Relaxed structures: LiHg

One point defect at a time was put into LiHg: Li vacancy; Hg vacancy; H interstitial. The perfect cell has 32 atoms. Its lattice was held, and the atoms relaxed.

LiHg (Pm-3m), relaxed in r2SCAN (VASP):
{"group": "Pm-3m", "cell": {"a": 3.285}, "sites": [["Hg", "1a", 0, 0, 0], ["Li", "1b", 0.5, 0.5, 0.5]]}

A neutral Li vacancy in LiHg (Pm-3m), 32-atom cell, relaxed in r2SCAN (VASP):
{"group": "Fm-3m", "cell": {"a": 13.139}, "sites": [["Hg", "32f", 0.1217, 0.1217, 0.3783], ["Hg", "32f", 0.1246, 0.1246, 0.1246], ["Li", "4a", 0, 0, 0], ["Li", "8c", 0.25, 0.25, 0.25], ["Li", "24d", 0, 0.25, 0.25], ["Li", "24e", 0, 0, 0.2498]]}

A neutral Li vacancy in LiHg (Pm-3m), 32-atom cell, relaxed in PBE (VASP):
{"group": "Fm-3m", "cell": {"a": 13.337}, "sites": [["Hg", "32f", 0.1221, 0.1221, 0.3779], ["Hg", "32f", 0.1247, 0.1247, 0.1247], ["Li", "4a", 0, 0, 0], ["Li", "8c", 0.25, 0.25, 0.25], ["Li", "24d", 0, 0.25, 0.25], ["Li", "24e", 0, 0, 0.2498]]}

A neutral Hg vacancy in LiHg (Pm-3m), 32-atom cell, relaxed in r2SCAN (VASP):
{"group": "Fm-3m", "cell": {"a": 13.139}, "sites": [["Hg", "4b", 0, 0, 0.5], ["Hg", "8c", 0.25, 0.25, 0.25], ["Hg", "24d", 0, 0.25, 0.25], ["Hg", "24e", 0, 0, 0.255], ["Li", "32f", 0.1236, 0.1236, 0.1236], ["Li", "32f", 0.1269, 0.1269, 0.3731]]}

A neutral Hg vacancy in LiHg (Pm-3m), 32-atom cell, relaxed in PBE (VASP):
{"group": "Fm-3m", "cell": {"a": 13.337}, "sites": [["Hg", "4b", 0, 0, 0.5], ["Hg", "8c", 0.25, 0.25, 0.25], ["Hg", "24d", 0, 0.25, 0.25], ["Hg", "24e", 0, 0, 0.2532], ["Li", "32f", 0.1228, 0.1228, 0.1228], ["Li", "32f", 0.1265, 0.1265, 0.3735]]}

A neutral H interstitial in LiHg (Pm-3m), 32-atom cell, relaxed in r2SCAN (VASP):
{"group": "Fmm2", "cell": {"a": 13.139, "b": 13.139, "c": 13.139}, "sites": [["H", "4a", 0, 0, 0.627], ["Hg", "8c", 0, 0.122, 0.1273], ["Hg", "8c", 0, 0.1254, 0.8755], ["Hg", "8c", 0, 0.1255, 0.3781], ["Hg", "8c", 0, 0.1486, 0.6268], ["Hg", "16e", 0.249, 0.1251, 0.6268], ["Hg", "16e", 0.25, 0.121, 0.377], ["Li", "8d", 0.1182, 0, 0.7443], ["Li", "8d", 0.1185, 0, 0.5084], ["Li", "8d", 0.1234, 0, 0.0019], ["Li", "8d", 0.1246, 0, 0.2511], ["Li", "16e", 0.1282, 0.2473, 0.9995], ["Li", "16e", 0.1283, 0.2482, 0.2551]]}

A neutral H interstitial in LiHg (Pm-3m), 32-atom cell, relaxed in PBE (VASP):
{"group": "Fmm2", "cell": {"a": 13.337, "b": 13.337, "c": 13.337}, "sites": [["H", "4a", 0, 0, 0.6286], ["Hg", "8c", 0, 0.1219, 0.1269], ["Hg", "8c", 0, 0.1252, 0.3781], ["Hg", "8c", 0, 0.1254, 0.8758], ["Hg", "8c", 0, 0.1482, 0.6266], ["Hg", "16e", 0.2488, 0.1253, 0.6269], ["Hg", "16e", 0.2499, 0.1214, 0.8768], ["Li", "8d", 0.1179, 0, 0.7449], ["Li", "8d", 0.1184, 0, 0.5086], ["Li", "8d", 0.1245, 0, 0.0024], ["Li", "8d", 0.1245, 0, 0.2513], ["Li", "16e", 0.1277, 0.2479, 0.2547], ["Li", "16e", 0.1279, 0.248, 0.9991]]}
